Trigonal LaCuSTe from first principles

LaCuSTe was built from YCuSTe (R-3m) by replacing Y by La.

Method
We optimised the atoms and lattice with plane-wave PBEsol in VASP, keeping the symmetry. We then ran the hybrid HSE06 (VASP) on the result. For comparison we relaxed it with the machine-learned potential PET-OMat-S.

Computing times, on virtual CPUs of a shared Intel Xeon server
Method | k-points | One run
PBEsol (VASP) | 7×7×7 | 2.5 min on 4 CPUs
HSE06 (VASP) | 4×4×4 | 14 min on 16 CPUs
PET-OMat-S | n/a | under 1 s on 1 CPU
One run is the wall time to compute the 8-atom cell from scratch, at fixed geometry with those k-points, plus any analysis of its bands, orbitals and charges, which differs between methods. Semilocal runs correct the energies, forces and stresses of HSE06 (VASP) for a coarse k-mesh, and a single run's time leaves them out.

Spin-orbit coupling is left out of the properties listed below, though the crystal holds Te. The formation energy's elemental references include the S8 molecule. The HSE06 k-mesh is coarse, which can put its gap about 0.05 eV off.

Structure
The crystal is trigonal (R-3m). Its primitive cell in POSCAR format:
LaCuSTe
1.0
-4.5152 0 0
2.2576 -3.9103 0
2.2576 1.3034 11.2423
S Cu La Te
2 2 2 2
Direct
0.3934 0.1967 0.5901
0.6066 0.8033 0.4099
0.5991 0.2995 0.8986
0.4009 0.7005 0.1014
0.2206 0.1103 0.331
0.7794 0.8897 0.669
0.7606 0.3803 0.141
0.2394 0.6197 0.859

La has 4 S at 2.75 to 2.91 and 3 Te at 3.37 Å; Cu has 4 Te at 2.64 to 2.72 Å.

Properties
Band gap (eV): PBEsol gives 0.56, HSE06 gives 1.65
Formation energy (eV/atom): PBEsol gives −1.219, PET-OMat-S gives −1.234
Volume per atom (Å³): PBEsol gives 24.81, PET-OMat-S gives 26.02
Bulk modulus (GPa): PET-OMat-S gives 57

In PBEsol the gap is nearly direct; the valence edge is mainly Cu d and Te p.

Experiment
A sample of this composition has been made, with a cell that fits P21/c (Huang et al., 1999).

Stability
At 0 K, PET-OMat-S finds no imaginary vibration in a supercell of 32 atoms.